Relaxed structures: CaPt2AlGe

One point defect at a time was put into CaPt2AlGe: Al vacancy; Ca-on-Al antisite; Ge-on-Al antisite. The perfect cell has 30 atoms. Its lattice was held, and the atoms relaxed.

A neutral Al vacancy in CaPt2AlGe (P4/nmm), 30-atom cell, relaxed in r2SCAN:
{"group": "C222", "cell": {"a": 5.906, "b": 17.718, "c": 10.653}, "sites": [["Al", "2c", 0, 0.5, 0.5], ["Al", "4h", 0, 0.165, 0.5], ["Al", "4h", 0, 0.3332, 0.5], ["Ca", "4k", 0.25, 0.25, 0.2456], ["Ca", "8l", 0.2494, 0.0828, 0.7494], ["Ge", "4k", 0.25, 0.25, 0.8679], ["Ge", "8l", 0.247, 0.0826, 0.1337], ["Pt", "2a", 0, 0, 0], ["Pt", "2b", 0, 0.5, 0], ["Pt", "4g", 0, 0.167, 0], ["Pt", "4g", 0, 0.3356, 0], ["Pt", "4k", 0.25, 0.25, 0.634], ["Pt", "8l", 0.2445, 0.4155, 0.3662]]}

A neutral Al vacancy in CaPt2AlGe (P4/nmm), 30-atom cell, relaxed in PBEsol:
{"group": "C222", "cell": {"a": 5.789, "b": 17.367, "c": 10.863}, "sites": [["Al", "2c", 0, 0.5, 0.5], ["Al", "4h", 0, 0.1635, 0.5], ["Al", "4h", 0, 0.3337, 0.5], ["Ca", "4k", 0.25, 0.25, 0.248], ["Ca", "8l", 0.2499, 0.0829, 0.7492], ["Ge", "4k", 0.25, 0.25, 0.8638], ["Ge", "8l", 0.2473, 0.0826, 0.1363], ["Pt", "2a", 0, 0, 0], ["Pt", "2b", 0, 0.5, 0], ["Pt", "4g", 0, 0.1668, 0], ["Pt", "4g", 0, 0.3345, 0], ["Pt", "4k", 0.25, 0.25, 0.635], ["Pt", "8l", 0.2458, 0.4167, 0.3636]]}

A neutral Ca-on-Al antisite in CaPt2AlGe (P4/nmm), 30-atom cell, relaxed in r2SCAN:
{"group": "C222", "cell": {"a": 5.906, "b": 17.718, "c": 10.653}, "sites": [["Al", "2c", 0, 0.5, 0.5], ["Al", "4h", 0, 0.1712, 0.5], ["Al", "4h", 0, 0.33, 0.5], ["Ca", "2d", 0, 0, 0.5], ["Ca", "4k", 0.25, 0.25, 0.2387], ["Ca", "8l", 0.2463, 0.4149, 0.761], ["Ge", "4k", 0.25, 0.25, 0.8717], ["Ge", "8l", 0.2438, 0.082, 0.1314], ["Pt", "2a", 0, 0, 0], ["Pt", "2b", 0, 0.5, 0], ["Pt", "4g", 0, 0.168, 0], ["Pt", "4g", 0, 0.3367, 0], ["Pt", "4k", 0.25, 0.25, 0.6393], ["Pt", "8l", 0.2322, 0.4086, 0.3596]]}

A neutral Ca-on-Al antisite in CaPt2AlGe (P4/nmm), 30-atom cell, relaxed in PBEsol:
{"group": "C222", "cell": {"a": 5.789, "b": 17.367, "c": 10.863}, "sites": [["Al", "2c", 0, 0.5, 0.5], ["Al", "4h", 0, 0.1711, 0.5], ["Al", "4h", 0, 0.3309, 0.5], ["Ca", "2d", 0, 0, 0.5], ["Ca", "4k", 0.25, 0.25, 0.2399], ["Ca", "8l", 0.2485, 0.4155, 0.7604], ["Ge", "4k", 0.25, 0.25, 0.8672], ["Ge", "8l", 0.2459, 0.0821, 0.134], ["Pt", "2a", 0, 0, 0], ["Pt", "2b", 0, 0.5, 0], ["Pt", "4g", 0, 0.1673, 0], ["Pt", "4g", 0, 0.335, 0], ["Pt", "4k", 0.25, 0.25, 0.6404], ["Pt", "8l", 0.2325, 0.4091, 0.3576]]}

A neutral Ge-on-Al antisite in CaPt2AlGe (P4/nmm), 30-atom cell, relaxed in r2SCAN:
{"group": "C222", "cell": {"a": 5.906, "b": 17.718, "c": 10.653}, "sites": [["Al", "2c", 0, 0.5, 0.5], ["Al", "4h", 0, 0.1678, 0.5], ["Al", "4h", 0, 0.3333, 0.5], ["Ca", "4k", 0.25, 0.25, 0.2461], ["Ca", "8l", 0.2492, 0.0832, 0.7527], ["Ge", "2d", 0, 0, 0.5], ["Ge", "4k", 0.25, 0.25, 0.8671], ["Ge", "8l", 0.2474, 0.4163, 0.1333], ["Pt", "2a", 0, 0, 0], ["Pt", "2b", 0, 0.5, 0], ["Pt", "4g", 0, 0.1658, 0], ["Pt", "4g", 0, 0.3326, 0], ["Pt", "4k", 0.25, 0.25, 0.6342], ["Pt", "8l", 0.2489, 0.4164, 0.3664]]}

A neutral Ge-on-Al antisite in CaPt2AlGe (P4/nmm), 30-atom cell, relaxed in PBEsol:
{"group": "C222", "cell": {"a": 5.789, "b": 17.367, "c": 10.863}, "sites": [["Al", "2c", 0, 0.5, 0.5], ["Al", "4h", 0, 0.1674, 0.5], ["Al", "4h", 0, 0.3333, 0.5], ["Ca", "4k", 0.25, 0.25, 0.2464], ["Ca", "8l", 0.2497, 0.0833, 0.7531], ["Ge", "2d", 0, 0, 0.5], ["Ge", "4k", 0.25, 0.25, 0.8636], ["Ge", "8l", 0.2482, 0.4163, 0.1367], ["Pt", "2a", 0, 0, 0], ["Pt", "2b", 0, 0.5, 0], ["Pt", "4g", 0, 0.1662, 0], ["Pt", "4g", 0, 0.333, 0], ["Pt", "4k", 0.25, 0.25, 0.6358], ["Pt", "8l", 0.2491, 0.4166, 0.3643]]}
